Relaxed structures: SnSSe

Sheets with different numbers of layers were taken from layered SnSSe, stacked as in the bulk. Each sheet stands free in vacuum, and its atoms and in-plane lattice relaxed.

SnSSe (Cm), relaxed in r2SCAN+D3(BJ) (VASP):
{"group": "Cm", "cell": {"a": 13.793, "b": 3.745, "c": 8.953, "beta": 105.72}, "sites": [["S", "2a", 0.31, 0.5, 0.8585], ["S", "2a", 0.3551, 0.5, 0.4799], ["S", "2a", 0.4752, 0, 0.1875], ["Se", "2a", 0.0303, 0.5, 0.8026], ["Se", "2a", 0.1326, 0, 0.5297], ["Se", "2a", 0.1996, 0, 0.1391], ["Sn", "2a", 0.1664, 0.5, 0.3335], ["Sn", "2a", 0.3321, 0, 0.6678], ["Sn", "2a", 0.4989, 0.5, 0.0013]]}

SnSSe (Cm), relaxed in PBE+D3(BJ) (GPAW):
{"group": "Cm", "cell": {"a": 13.459, "b": 3.752, "c": 8.819, "beta": 103.9}, "sites": [["S", "2a", 0.3063, 0.5, 0.8615], ["S", "2a", 0.3588, 0.5, 0.4759], ["S", "2a", 0.4716, 0, 0.1925], ["Se", "2a", 0.0339, 0.5, 0.7999], ["Se", "2a", 0.1291, 0, 0.5333], ["Se", "2a", 0.2029, 0, 0.1341], ["Sn", "2a", 0.1668, 0.5, 0.333], ["Sn", "2a", 0.3323, 0, 0.6672], ["Sn", "2a", 0.4982, 0.5, 0.0025]]}

SnSSe (Cm), relaxed in vdW-DF-C09 (SIESTA):
{"group": "Cm", "cell": {"a": 13.378, "b": 3.793, "c": 8.824, "beta": 102.69}, "sites": [["S", "2a", 0.3039, 0.5, 0.8628], ["S", "2a", 0.3614, 0.5, 0.473], ["S", "2a", 0.4697, 0, 0.1967], ["Se", "2a", 0.0356, 0.5, 0.7998], ["Se", "2a", 0.1277, 0, 0.5342], ["Se", "2a", 0.2045, 0, 0.1308], ["Sn", "2a", 0.1675, 0.5, 0.3322], ["Sn", "2a", 0.3326, 0, 0.6667], ["Sn", "2a", 0.4972, 0.5, 0.0038]]}

A sheet of SnSSe (Cm), 1 layer, relaxed in vdW-DF-C09 (SIESTA):
9
Lattice="9.9351 -0.0004 0 -0.7132 3.6966 0 0 0 16.2472" pbc="T T F"
Se 2.178 0.42 6.488
Se 8.469 1.634 6.459
S 4.958 2.874 6.697
Sn 9.218 3.695 8.077
Sn 6.389 1.232 8.159
Sn 2.837 2.464 8.153
S 0.67 2.046 9.571
S 7.143 3.295 9.607
Se 4.247 0.819 9.808

A sheet of SnSSe (Cm), 2 layers, relaxed in r2SCAN+D3(BJ) (VASP):
18
Lattice="9.8805 0.0004 0 -0.7089 3.6747 0 0 0 22.1839" pbc="T T F"
Se 2.138 0.412 6.406
Se 8.423 1.625 6.405
S 4.93 2.857 6.611
Sn 6.342 1.224 8.043
Sn 2.813 2.448 8.019
Sn 9.159 3.673 7.998
S 0.674 2.036 9.438
S 7.085 3.273 9.468
Se 4.207 0.812 9.638
Se 8.56 1.651 12.574
Se 4.973 2.865 12.562
S 2.165 0.418 12.758
Sn 0.06 0.012 14.186
Sn 6.409 1.236 14.16
Sn 2.881 2.462 14.185
S 4.325 0.834 15.613
S 7.088 3.273 15.601
Se 0.76 2.052 15.801

A sheet of SnSSe (Cm), 2 layers, relaxed in PBE+D3(BJ) (GPAW):
18
Lattice="9.8868 0.0001 0 -0.7095 3.6776 0 0 0 22.1839" pbc="T T F"
Se 2.135 0.412 6.478
Se 8.432 1.627 6.487
S 4.938 2.86 6.685
Sn 6.347 1.224 8.139
Sn 2.816 2.45 8.106
Sn 9.168 3.676 8.101
S 0.682 2.039 9.554
S 7.09 3.275 9.583
Se 4.207 0.812 9.748
Se 8.56 1.651 12.462
Se 4.981 2.868 12.451
S 2.161 0.417 12.639
Sn 0.057 0.011 14.09
Sn 6.414 1.237 14.075
Sn 2.88 2.463 14.082
S 4.321 0.834 15.532
S 7.094 3.276 15.533
Se 0.762 2.054 15.722

A sheet of SnSSe (Cm), 2 layers, relaxed in vdW-DF-C09 (SIESTA):
18
Lattice="9.9768 0.0003 0 -0.7159 3.7108 0 0 0 22.1839" pbc="T T F"
Se 2.15 0.415 6.515
Se 8.513 1.642 6.541
S 4.992 2.887 6.728
Sn 2.842 2.473 8.148
Sn 6.407 1.236 8.203
Sn 9.256 3.71 8.165
S 0.701 2.06 9.634
S 7.158 3.305 9.668
Se 4.237 0.817 9.811
Se 8.633 1.665 12.393
Se 5.036 2.896 12.383
S 2.169 0.418 12.551
Sn 0.055 0.011 14.035
Sn 6.472 1.248 14.026
Sn 2.902 2.484 14.01
S 4.349 0.839 15.482
S 7.159 3.306 15.499
Se 0.771 2.073 15.674
